Relaxed structures: PtAs2

One point defect at a time was put into PtAs2: Pt vacancy; As-on-Pt antisite. The perfect cell has 27 atoms. Its lattice was held, and the atoms relaxed.

A neutral Pt vacancy in PtAs2 (P-3m1), 27-atom cell, relaxed in PBE+D3(BJ) (VASP):
{"group": "R-3m", "cell": {"a": 10.718, "c": 14.657}, "sites": [["As", "18h", 0.0951, 0.5475, 0.5982], ["As", "18h", 0.1026, 0.5513, 0.276], ["As", "18h", 0.1079, 0.2159, 0.2643], ["Pt", "6c", 0, 0, 0.163], ["Pt", "18g", 0, 0.3237, 0.5]]}

A neutral As-on-Pt antisite in PtAs2 (P-3m1), 27-atom cell, relaxed in PBE+D3(BJ) (VASP):
{"group": "R-3m", "cell": {"a": 10.718, "c": 14.657}, "sites": [["As", "3b", 0, 0, 0.5], ["As", "18h", 0.099, 0.5495, 0.2649], ["As", "18h", 0.1104, 0.2208, 0.2675], ["As", "18h", 0.1105, 0.5552, 0.6032], ["Pt", "6c", 0, 0, 0.1652], ["Pt", "18g", 0, 0.3384, 0.5]]}
